Relaxed structures: Nb8Mn

In Nb8Mn, every Mn atom was replaced by Fe or Re. Each began in the structure of Nb8Mn, and the atoms and the lattice relaxed within its symmetry.

Nb8Mn (I4/mmm), relaxed in r2SCAN+rVV10:
{"group": "I4/mmm", "cell": {"a": 9.738, "c": 3.23}, "sites": [["Mn", "2a", 0, 0, 0], ["Nb", "8h", 0.1585, 0.1585, 0.5], ["Nb", "8i", 0, 0.3306, 0]]}

Nb8Mn (I4/mmm), relaxed in HSE06:
{"group": "I4/mmm", "cell": {"a": 9.74, "c": 3.227}, "sites": [["Mn", "2a", 0, 0, 0], ["Nb", "8h", 0.157, 0.157, 0.5], ["Nb", "8i", 0, 0.3307, 0]]}

Nb8Mn (I4/mmm), relaxed in HISS:
{"group": "I4/mmm", "cell": {"a": 9.761, "c": 3.23}, "sites": [["Mn", "2a", 0, 0, 0], ["Nb", "8h", 0.1563, 0.1563, 0.5], ["Nb", "8i", 0, 0.331, 0]]}

Nb8Re (I4/mmm), relaxed in r2SCAN+rVV10:
{"group": "I4/mmm", "cell": {"a": 9.835, "c": 3.241}, "sites": [["Nb", "8h", 0.162, 0.162, 0.5], ["Nb", "8i", 0, 0.3324, 0], ["Re", "2a", 0, 0, 0]]}

Nb8Re (I4/mmm), relaxed in HSE06:
{"group": "I4/mmm", "cell": {"a": 9.842, "c": 3.227}, "sites": [["Nb", "8h", 0.1615, 0.1615, 0.5], ["Nb", "8i", 0, 0.333, 0], ["Re", "2a", 0, 0, 0]]}

Nb8Re (I4/mmm), relaxed in HISS:
{"group": "I4/mmm", "cell": {"a": 9.842, "c": 3.235}, "sites": [["Nb", "8h", 0.1611, 0.1611, 0.5], ["Nb", "8i", 0, 0.3342, 0], ["Re", "2a", 0, 0, 0]]}
